Relaxed structures: Ta2NbN3

In Ta2NbN3, every Nb atom was replaced by Ti, V or Zr. Each began in the structure of Ta2NbN3, and the atoms and the lattice relaxed within its symmetry.

Ta2NbN3 (P-62c), relaxed in LAK (VASP):
{"group": "P-62c", "cell": {"a": 5.252, "c": 5.888}, "sites": [["N", "6g", 0, 0.3897, 0], ["Nb", "2d", "1/3", "2/3", 0.75], ["Ta", "2a", 0, 0, 0], ["Ta", "2c", "1/3", "2/3", 0.25]]}

Ta2NbN3 (P-62c), relaxed in r2SCAN-L (VASP):
{"group": "P-62c", "cell": {"a": 5.225, "c": 5.841}, "sites": [["N", "6g", 0, 0.3908, 0], ["Nb", "2d", "1/3", "2/3", 0.75], ["Ta", "2a", 0, 0, 0], ["Ta", "2c", "1/3", "2/3", 0.25]]}

Ta2TiN3 (P-62c), relaxed in PBEsol (our DFT code):
{"group": "P-62c", "cell": {"a": 5.135, "c": 5.703}, "sites": [["N", "6g", 0, 0.3938, 0], ["Ta", "2a", 0, 0, 0], ["Ta", "2c", "1/3", "2/3", 0.25], ["Ti", "2d", "1/3", "2/3", 0.75]]}

Ta2TiN3 (P-62c), relaxed in LAK (VASP):
{"group": "P-62c", "cell": {"a": 5.207, "c": 5.803}, "sites": [["N", "6g", 0, 0.3915, 0], ["Ta", "2a", 0, 0, 0], ["Ta", "2c", "1/3", "2/3", 0.25], ["Ti", "2d", "1/3", "2/3", 0.75]]}

Ta2TiN3 (P-62c), relaxed in r2SCAN-L (VASP):
{"group": "P-62c", "cell": {"a": 5.177, "c": 5.752}, "sites": [["N", "6g", 0, 0.3928, 0], ["Ta", "2a", 0, 0, 0], ["Ta", "2c", "1/3", "2/3", 0.25], ["Ti", "2d", "1/3", "2/3", 0.75]]}

Ta2VN3 (P-62c), relaxed in LAK (VASP):
{"group": "P-62c", "cell": {"a": 5.162, "c": 5.72}, "sites": [["N", "6g", 0, 0.3935, 0], ["Ta", "2a", 0, 0, 0], ["Ta", "2c", "1/3", "2/3", 0.25], ["V", "2d", "1/3", "2/3", 0.75]]}

Ta2VN3 (P-62c), relaxed in r2SCAN-L (VASP):
{"group": "P-62c", "cell": {"a": 5.138, "c": 5.674}, "sites": [["N", "6g", 0, 0.3947, 0], ["Ta", "2a", 0, 0, 0], ["Ta", "2c", "1/3", "2/3", 0.25], ["V", "2d", "1/3", "2/3", 0.75]]}

Ta2ZrN3 (P-62c), relaxed in PBEsol (our DFT code):
{"group": "P-62c", "cell": {"a": 5.256, "c": 5.904}, "sites": [["N", "6g", 0, 0.3861, 0], ["Ta", "2a", 0, 0, 0], ["Ta", "2c", "1/3", "2/3", 0.25], ["Zr", "2d", "1/3", "2/3", 0.75]]}

Ta2ZrN3 (P-62c), relaxed in LAK (VASP):
{"group": "P-62c", "cell": {"a": 5.329, "c": 6.01}, "sites": [["N", "6g", 0, 0.3838, 0], ["Ta", "2a", 0, 0, 0], ["Ta", "2c", "1/3", "2/3", 0.25], ["Zr", "2d", "1/3", "2/3", 0.75]]}

Ta2ZrN3 (P-62c), relaxed in r2SCAN-L (VASP):
{"group": "P-62c", "cell": {"a": 5.299, "c": 5.957}, "sites": [["N", "6g", 0, 0.3851, 0], ["Ta", "2a", 0, 0, 0], ["Ta", "2c", "1/3", "2/3", 0.25], ["Zr", "2d", "1/3", "2/3", 0.75]]}

Ta2VN3 (P-62c), held on the lattice of Ta2NbN3, relaxed in r2SCAN (our DFT code):
{"group": "P-62c", "cell": {"a": 5.209, "c": 5.824}, "sites": [["N", "6g", 0, 0.391, 0], ["Ta", "2a", 0, 0, 0], ["Ta", "2c", "1/3", "2/3", 0.25], ["V", "2d", "1/3", "2/3", 0.75]]}

Ta2VN3 (P-62c), held on the lattice of Ta2NbN3, relaxed in PBEsol (our DFT code):
{"group": "P-62c", "cell": {"a": 5.184, "c": 5.792}, "sites": [["N", "6g", 0, 0.3928, 0], ["Ta", "2a", 0, 0, 0], ["Ta", "2c", "1/3", "2/3", 0.25], ["V", "2d", "1/3", "2/3", 0.75]]}

Ta2VN3 (P-62c), held on the lattice of Ta2NbN3, relaxed in LAK (VASP):
{"group": "P-62c", "cell": {"a": 5.253, "c": 5.888}, "sites": [["N", "6g", 0, 0.39, 0], ["Ta", "2a", 0, 0, 0], ["Ta", "2c", "1/3", "2/3", 0.25], ["V", "2d", "1/3", "2/3", 0.75]]}

Ta2VN3 (P-62c), held on the lattice of Ta2NbN3, relaxed in r2SCAN-L (VASP):
{"group": "P-62c", "cell": {"a": 5.225, "c": 5.841}, "sites": [["N", "6g", 0, 0.3915, 0], ["Ta", "2a", 0, 0, 0], ["Ta", "2c", "1/3", "2/3", 0.25], ["V", "2d", "1/3", "2/3", 0.75]]}
